Relaxed structures: Mg2Si

Films of Mg2Si with (111) faces were cut to different thicknesses. Each has the bulk's composition, and bare surfaces. The in-plane lattice was held at the bulk's, and all atoms relaxed.

Mg2Si (Fm-3m), relaxed in r2SCAN+rVV10 (VASP):
{"group": "Fm-3m", "cell": {"a": 6.318}, "sites": [["Mg", "8c", 0.25, 0.25, 0.25], ["Si", "4a", 0, 0, 0]]}

The (111) surface of Mg2Si (Fm-3m), 3.7 Å film, relaxed in r2SCAN (VASP):
3
Lattice="4.4745 0 0 -2.2372 3.875 0 0 0 14.8258" pbc="T T F"
Mg 0 0 6.655
Si 0 2.583 7.413
Mg 2.237 1.292 8.17

The (111) surface of Mg2Si (Fm-3m), 3.7 Å film, relaxed in PBEsol (VASP):
3
Lattice="4.4723 0 0 -2.2361 3.8731 0 0 0 14.8258" pbc="T T F"
Mg 0 0 6.64
Si 0 2.582 7.413
Mg 2.236 1.291 8.186

The (111) surface of Mg2Si (Fm-3m), 3.7 Å film, relaxed in r2SCAN+rVV10 (VASP):
3
Lattice="4.4679 0 0 -2.2339 3.8693 0 0 0 14.8258" pbc="T T F"
Mg 0 0 6.649
Si 0 2.58 7.413
Mg 2.234 1.29 8.177

The (111) surface of Mg2Si (Fm-3m), 7.3 Å film, relaxed in r2SCAN (VASP):
6
Lattice="4.4745 0 0 -2.2372 3.875 0 0 0 18.4773" pbc="T T F"
Mg 0 0 6.691
Si 0 2.583 7.354
Mg 2.237 1.292 8.357
Mg 0 2.583 10.12
Si 2.237 1.292 11.123
Mg 0 0 11.786

The (111) surface of Mg2Si (Fm-3m), 7.3 Å film, relaxed in r2SCAN+rVV10 (VASP):
6
Lattice="4.4679 0 0 -2.2339 3.8693 0 0 0 18.4773" pbc="T T F"
Mg 0 0 6.686
Si 0 2.58 7.356
Mg 2.234 1.29 8.357
Mg 0 2.58 10.121
Si 2.234 1.29 11.121
Mg 0 0 11.792

The (111) surface of Mg2Si (Fm-3m), 11.0 Å film, relaxed in r2SCAN (VASP):
9
Lattice="4.4745 0 0 -2.2372 3.875 0 0 0 22.1289" pbc="T T F"
Mg 0 0 6.688
Si 0 2.583 7.356
Mg 2.237 1.292 8.34
Mg 0 2.583 10.138
Si 2.237 1.292 11.064
Mg 0 0 11.991
Mg 2.237 1.292 13.788
Si 0 0 14.773
Mg 0 2.583 15.441

The (111) surface of Mg2Si (Fm-3m), 11.0 Å film, relaxed in r2SCAN+rVV10 (VASP):
9
Lattice="4.4679 0 0 -2.2339 3.8693 0 0 0 22.1289" pbc="T T F"
Mg 0 0 6.685
Si 0 2.58 7.36
Mg 2.234 1.29 8.342
Mg 0 2.58 10.138
Si 2.234 1.29 11.064
Mg 0 0 11.99
Mg 2.234 1.29 13.787
Si 0 0 14.769
Mg 0 2.58 15.444

The (111) surface of Mg2Si (Fm-3m), 14.6 Å film, relaxed in r2SCAN (VASP):
12
Lattice="4.4745 0 0 -2.2372 3.875 0 0 0 25.7804" pbc="T T F"
Mg 0 0 6.687
Si 0 2.583 7.356
Mg 2.237 1.292 8.341
Mg 0 2.583 10.137
Si 2.237 1.292 11.065
Mg 0 0 11.976
Mg 2.237 1.292 13.804
Si 0 0 14.715
Mg 0 2.583 15.643
Mg 0 0 17.44
Si 0 2.583 18.424
Mg 2.237 1.292 19.094

The (111) surface of Mg2Si (Fm-3m), 14.6 Å film, relaxed in r2SCAN+rVV10 (VASP):
12
Lattice="4.4679 0 0 -2.2339 3.8693 0 0 0 25.7804" pbc="T T F"
Mg 0 0 6.683
Si 0 2.58 7.361
Mg 2.234 1.29 8.342
Mg 0 2.58 10.139
Si 2.234 1.29 11.066
Mg 0 0 11.978
Mg 2.234 1.29 13.803
Si 0 0 14.714
Mg 0 2.58 15.641
Mg 0 0 17.438
Si 0 2.58 18.42
Mg 2.234 1.29 19.097
